Orthorhombic Co5Ga6 from first principles

The starting structure is a calculated one from the Alexandria database (agm005537879).

Method
r2SCAN: meta-GGA DFT (our DFT code), gave the structure
HSE06: hybrid DFT (our DFT code), at the r2SCAN geometry
PBEsol: plane-wave DFT (our DFT code), relaxed for itself
MACE-MPA-0: machine-learned potential, relaxed for itself

Computing times, on virtual CPUs of a shared AMD EPYC server
Method | k-points | One run
r2SCAN (our DFT code) | 8×8×8 | 97 s on 1 CPU
r2SCAN (VASP) | 8×8×8 | not given
PBEsol (our DFT code) | 8×8×8 | 61 s on 1 CPU
r2SCAN (our DFT code, second run) | 8×8×8 | 71 s on 1 CPU
HSE06 (our DFT code) | 8×8×8 | 54 s on 16 CPUs
MACE-MPA-0 | n/a | under 1 s on 1 CPU
One run is the wall time to compute the 11-atom cell from scratch, at fixed geometry with those k-points, plus any analysis of its bands, orbitals and charges, which differs between methods.

The properties listed below are for a state with no moment on Co. HSE06 tends to make a metal's bands too wide and its moments too large, so a GGA is often nearer to measurement. The density of states is a broadened average over interpolated bands, and can be 20% or more from the value at the Fermi level itself.

Structure
data_Co5Ga6
_symmetry_space_group_name_H-M 'Immm'
_symmetry_Int_Tables_number 71
_cell_length_a 4.016
_cell_length_b 5.578
_cell_length_c 12.038
_cell_angle_alpha 90
_cell_angle_beta 90
_cell_angle_gamma 90
loop_
_atom_site_label
_atom_site_fract_x
_atom_site_fract_y
_atom_site_fract_z
Co1 0 0 0
Co2 0 0 0.3252
Co3 0.5 0 0.1614
Ga1 0 0.2322 0.5
Ga2 0 0.2595 0.1614

Properties
Property | Method and value
Formation energy (eV/atom) | r2SCAN gives −0.189, PBEsol gives −0.331, MACE-MPA-0 gives −0.291
Volume per atom (Å³) | r2SCAN gives 12.26, PBEsol gives 12.19, MACE-MPA-0 gives 12.74
Bulk modulus (GPa) | PBEsol gives 178, MACE-MPA-0 gives 152
Density of states within 0.4 eV of E_F (states/eV per atom) | r2SCAN gives 0.47, HSE06 gives 0.29, PBEsol gives 0.53
Shear modulus (GPa) | PBEsol gives 87, MACE-MPA-0 gives 73
Debye temperature from elasticity (K) | PBEsol gives 452, MACE-MPA-0 gives 419
Highest phonon at Γ (cm⁻¹) | PBEsol gives 293, MACE-MPA-0 gives 251

It has no band gap in r2SCAN, and the states at the Fermi level are mainly Co d. It has none in HSE06 either.

Stability
At 0 K, PBEsol finds no imaginary vibration at the zone centre.